Relaxed structures: Cd2HgTe3

Films of Cd2HgTe3 with (010) faces were cut to different thicknesses. Each has the bulk's composition, and bare surfaces. Indices refer to the conventional cell of the ordered crystal (Imm2). On the cubic axes of the simpler crystal in which Cd and Hg aren't told apart, (010) is of the type {110}. The in-plane lattice was held at the bulk's, and all atoms relaxed.

Cd2HgTe3 (Imm2), relaxed in HSE06:
{"group": "Imm2", "cell": {"a": 4.645, "b": 13.923, "c": 6.558}, "sites": [["Cd", "4d", 0, 0.1666, 0.9997], ["Hg", "2b", 0, 0.5, 0.0001], ["Te", "2a", 0, 0, 0.25], ["Te", "4d", 0, 0.3333, 0.2502]]}

Cd2HgTe3 (Imm2), relaxed in r2SCAN+D3(BJ)-ATM:
{"group": "Imm2", "cell": {"a": 4.624, "b": 13.854, "c": 6.524}, "sites": [["Cd", "4d", 0, 0.1667, 0.0003], ["Hg", "2b", 0, 0.5, 0.9999], ["Te", "2a", 0, 0, 0.7511], ["Te", "4d", 0, 0.3329, 0.7492]]}

The (010) surface of Cd2HgTe3 (Imm2), 6.9 Å film, relaxed in HSE06:
6
Lattice="4.6451 0 0 0 6.5579 0 0 0 17.6021" pbc="T T F"
Te 0 4.926 6.295
Cd 2.323 3.538 6.961
Te 2.323 1.437 8.801
Hg 0 6.227 8.801
Cd 2.323 3.538 10.641
Te 0 4.926 11.307

The (010) surface of Cd2HgTe3 (Imm2), 6.9 Å film, relaxed in PBEsol:
6
Lattice="4.5996 0 0 0 6.4873 0 0 0 17.6021" pbc="T T F"
Te 0 4.877 6.3
Cd 2.3 3.515 7.013
Te 2.3 1.402 8.801
Hg 0 6.142 8.801
Cd 2.3 3.515 10.589
Te 0 4.877 11.302

The (010) surface of Cd2HgTe3 (Imm2), 6.9 Å film, relaxed in r2SCAN:
6
Lattice="4.6458 0 0 0 6.5555 0 0 0 17.6021" pbc="T T F"
Te 0 4.927 6.278
Cd 2.323 3.553 6.986
Te 2.323 1.433 8.801
Hg 0 6.192 8.801
Cd 2.323 3.553 10.616
Te 0 4.927 11.324

The (010) surface of Cd2HgTe3 (Imm2), 6.9 Å film, relaxed in r2SCAN+D3(BJ)-ATM:
6
Lattice="4.6237 0 0 0 6.5233 0 0 0 17.6021" pbc="T T F"
Te 0 4.911 6.274
Cd 2.312 3.532 6.988
Te 2.312 1.422 8.801
Hg 0 6.153 8.801
Cd 2.312 3.532 10.614
Te 0 4.911 11.328

The (010) surface of Cd2HgTe3 (Imm2), 13.8 Å film, relaxed in HSE06:
12
Lattice="4.6451 0 0 0 6.5579 0 0 0 24.4921" pbc="T T F"
Te 0 4.937 6.217
Cd 2.323 3.636 7.036
Hg 0 6.437 8.576
Te 2.323 1.531 8.849
Te 0 4.846 11.008
Cd 2.323 3.205 11.183
Cd 0 6.484 13.309
Te 2.323 1.567 13.484
Te 0 4.81 15.643
Hg 2.323 3.158 15.916
Cd 0 0.357 17.457
Te 2.323 1.658 18.276

The (010) surface of Cd2HgTe3 (Imm2), 13.8 Å film, relaxed in PBEsol:
12
Lattice="4.5996 0 0 0 6.4873 0 0 0 24.4921" pbc="T T F"
Te 0 4.882 6.255
Cd 2.3 3.614 7.122
Hg 0 6.361 8.607
Te 2.3 1.51 8.901
Te 0 4.789 11.015
Cd 2.3 3.171 11.203
Cd 0 6.414 13.29
Te 2.3 1.546 13.477
Te 0 4.754 15.592
Hg 2.3 3.117 15.886
Cd 0 0.37 17.37
Te 2.3 1.639 18.237

The (010) surface of Cd2HgTe3 (Imm2), 13.8 Å film, relaxed in r2SCAN:
12
Lattice="4.6458 0 0 0 6.5555 0 0 0 24.4921" pbc="T T F"
Te 0 4.928 6.198
Cd 2.323 3.653 7.068
Hg 0 6.429 8.558
Te 2.323 1.531 8.861
Te 0 4.839 11.003
Cd 2.323 3.203 11.195
Cd 0 6.481 13.297
Te 2.323 1.561 13.489
Te 0 4.809 15.631
Hg 2.323 3.151 15.934
Cd 0 0.375 17.424
Te 2.323 1.65 18.294

The (010) surface of Cd2HgTe3 (Imm2), 13.8 Å film, relaxed in r2SCAN+D3(BJ)-ATM:
12
Lattice="4.6237 0 0 0 6.5233 0 0 0 24.4921" pbc="T T F"
Te 0 4.907 6.207
Cd 2.312 3.634 7.092
Hg 0 6.395 8.566
Te 2.312 1.522 8.884
Te 0 4.815 11.002
Cd 2.312 3.189 11.208
Cd 0 6.451 13.284
Te 2.312 1.553 13.491
Te 0 4.784 15.609
Hg 2.312 3.134 15.926
Cd 0 0.372 17.4
Te 2.312 1.645 18.286

The (010) surface of Cd2HgTe3 (Imm2), 20.7 Å film, relaxed in HSE06:
18
Lattice="4.6451 0 0 0 6.5579 0 0 0 31.3822" pbc="T T F"
Te 0 4.977 6.189
Cd 2.323 3.664 6.983
Hg 0 6.45 8.569
Te 2.323 1.555 8.789
Te 0 4.882 11.005
Cd 2.323 3.237 11.101
Cd 0 6.495 13.346
Te 2.323 1.575 13.387
Hg 2.323 3.235 15.691
Te 0 4.872 15.691
Te 2.323 1.575 17.995
Cd 0 6.495 18.036
Cd 2.323 3.237 20.281
Te 0 4.882 20.377
Te 2.323 1.555 22.593
Hg 0 6.45 22.813
Cd 2.323 3.664 24.399
Te 0 4.977 25.193

The (010) surface of Cd2HgTe3 (Imm2), 20.7 Å film, relaxed in PBEsol:
18
Lattice="4.5996 0 0 0 6.4873 0 0 0 31.3822" pbc="T T F"
Te 0 4.925 6.264
Cd 2.3 3.643 7.101
Hg 0 6.369 8.642
Te 2.3 1.532 8.869
Cd 2.3 3.2 11.148
Te 0 4.824 11.054
Te 2.3 1.555 13.409
Cd 0 6.426 13.367
Hg 2.3 3.205 15.691
Te 0 4.83 15.691
Te 2.3 1.555 17.974
Cd 0 6.426 18.016
Cd 2.3 3.2 20.235
Te 0 4.824 20.328
Te 2.3 1.532 22.513
Hg 0 6.369 22.74
Cd 2.3 3.643 24.281
Te 0 4.925 25.118

The (010) surface of Cd2HgTe3 (Imm2), 20.7 Å film, relaxed in r2SCAN:
18
Lattice="4.6458 0 0 0 6.5555 0 0 0 31.3822" pbc="T T F"
Te 0 4.972 6.172
Cd 2.323 3.683 7.011
Hg 0 6.436 8.561
Te 2.323 1.555 8.794
Te 0 4.875 11.007
Cd 2.323 3.234 11.104
Cd 0 6.492 13.343
Te 2.323 1.57 13.385
Hg 2.323 3.237 15.691
Te 0 4.879 15.691
Te 2.323 1.57 17.997
Cd 0 6.492 18.039
Cd 2.323 3.234 20.279
Te 0 4.875 20.375
Te 2.323 1.555 22.588
Hg 0 6.436 22.821
Cd 2.323 3.683 24.371
Te 0 4.972 25.21

The (010) surface of Cd2HgTe3 (Imm2), 20.7 Å film, relaxed in r2SCAN+D3(BJ)-ATM:
18
Lattice="4.6237 0 0 0 6.5233 0 0 0 31.3822" pbc="T T F"
Te 0 4.954 6.197
Cd 2.312 3.664 7.048
Hg 0 6.4 8.589
Te 2.312 1.546 8.829
Te 0 4.851 11.027
Cd 2.312 3.218 11.127
Te 2.312 1.562 13.397
Cd 0 6.46 13.353
Hg 2.312 3.222 15.691
Te 0 4.856 15.691
Te 2.312 1.562 17.985
Cd 0 6.46 18.03
Cd 2.312 3.218 20.256
Te 0 4.851 20.355
Te 2.312 1.546 22.554
Hg 0 6.4 22.793
Cd 2.312 3.664 24.334
Te 0 4.954 25.185
